Relaxed structures: ZrTiN2

Films of ZrTiN2 with (001) faces were cut to different thicknesses. Each has the bulk's composition, and bare surfaces. The in-plane lattice was held at the bulk's, and all atoms relaxed.

The (001) surface of ZrTiN2 (I41/amd), 4.4 Å film, relaxed in r2SCAN:
8
Lattice="4.4429 0 0 0 4.4429 0 0 0 15.2958" pbc="T T F"
Zr 2.221 0 6.538
N 2.221 2.221 6.527
N 0 0 6.604
Ti 0 2.221 6.717
Ti 2.221 2.221 8.579
N 2.221 0 8.692
Zr 0 0 8.758
N 0 2.221 8.769

The (001) surface of ZrTiN2 (I41/amd), 4.4 Å film, relaxed in PBEsol:
8
Lattice="4.4114 0 0 0 4.4114 0 0 0 15.2958" pbc="T T F"
N 2.206 2.206 6.536
N 0 0 6.578
Zr 2.206 0 6.563
Ti 0 2.206 6.718
Ti 2.206 2.206 8.578
Zr 0 0 8.733
N 2.206 0 8.718
N 0 2.206 8.76

The (001) surface of ZrTiN2 (I41/amd), 6.6 Å film, relaxed in r2SCAN:
12
Lattice="4.4429 0 0 0 4.4429 0 0 0 17.4836" pbc="T T F"
N 0 0 6.432
N 2.221 2.221 6.514
Zr 2.221 0 6.593
Ti 0 2.221 6.739
Zr 0 0 8.742
N 2.221 0 8.728
Ti 2.221 2.221 8.742
N 0 2.221 8.756
Ti 2.221 0 10.744
Zr 0 2.221 10.89
N 2.221 2.221 10.97
N 0 0 11.052

The (001) surface of ZrTiN2 (I41/amd), 6.6 Å film, relaxed in PBEsol:
12
Lattice="4.4114 0 0 0 4.4114 0 0 0 17.4836" pbc="T T F"
N 0 0 6.44
N 2.206 2.206 6.526
Zr 2.206 0 6.613
Ti 0 2.206 6.749
Zr 0 0 8.742
N 2.206 0 8.737
N 0 2.206 8.746
Ti 2.206 2.206 8.742
Ti 2.206 0 10.735
Zr 0 2.206 10.871
N 0 0 11.043
N 2.206 2.206 10.957

The (001) surface of ZrTiN2 (I41/amd), 8.8 Å film, relaxed in r2SCAN:
16
Lattice="4.4429 0 0 0 4.4429 0 0 0 19.6714" pbc="T T F"
N 0 0 6.483
N 2.221 2.221 6.505
Zr 2.221 0 6.573
Ti 0 2.221 6.7
N 2.221 0 8.699
N 0 2.221 8.675
Ti 2.221 2.221 8.743
Zr 0 0 8.774
Ti 2.221 0 10.928
Zr 0 2.221 10.898
N 0 0 10.996
N 2.221 2.221 10.972
Ti 0 0 12.972
Zr 2.221 2.221 13.098
N 2.221 0 13.166
N 0 2.221 13.188

The (001) surface of ZrTiN2 (I41/amd), 8.8 Å film, relaxed in PBEsol:
16
Lattice="4.4114 0 0 0 4.4114 0 0 0 19.6714" pbc="T T F"
N 0 0 6.494
N 2.206 2.206 6.533
Zr 2.206 0 6.607
Ti 0 2.206 6.718
N 2.206 0 8.727
N 0 2.206 8.683
Zr 0 0 8.775
Ti 2.206 2.206 8.758
Ti 2.206 0 10.914
Zr 0 2.206 10.896
N 2.206 2.206 10.945
N 0 0 10.988
Ti 0 0 12.953
N 2.206 0 13.138
Zr 2.206 2.206 13.065
N 0 2.206 13.177

The (001) surface of ZrTiN2 (I41/amd), 10.9 Å film, relaxed in r2SCAN:
20
Lattice="4.4429 0 0 0 4.4429 0 0 0 21.8592" pbc="T T F"
N 0 0 6.449
N 2.221 2.221 6.514
Zr 2.221 0 6.565
Ti 0 2.221 6.692
Zr 0 0 8.738
N 2.221 0 8.718
N 0 2.221 8.699
Ti 2.221 2.221 8.733
Ti 2.221 0 10.93
Zr 0 2.221 10.93
N 2.221 2.221 10.872
N 0 0 10.987
Ti 0 0 13.126
N 2.221 0 13.141
Zr 2.221 2.221 13.121
N 0 2.221 13.16
Ti 0 2.221 15.167
N 0 0 15.345
Zr 2.221 0 15.294
N 2.221 2.221 15.411

The (001) surface of ZrTiN2 (I41/amd), 10.9 Å film, relaxed in PBEsol:
20
Lattice="4.4114 0 0 0 4.4114 0 0 0 21.8592" pbc="T T F"
N 0 0 6.473
N 2.206 2.206 6.541
Zr 2.206 0 6.606
Ti 0 2.206 6.719
N 2.206 0 8.749
N 0 2.206 8.711
Ti 2.206 2.206 8.748
Zr 0 0 8.756
Ti 2.206 0 10.93
Zr 0 2.206 10.93
N 2.206 2.206 10.869
N 0 0 10.99
Ti 0 0 13.111
N 2.206 0 13.11
N 0 2.206 13.148
Zr 2.206 2.206 13.104
Ti 0 2.206 15.14
N 0 0 15.319
Zr 2.206 0 15.253
N 2.206 2.206 15.386
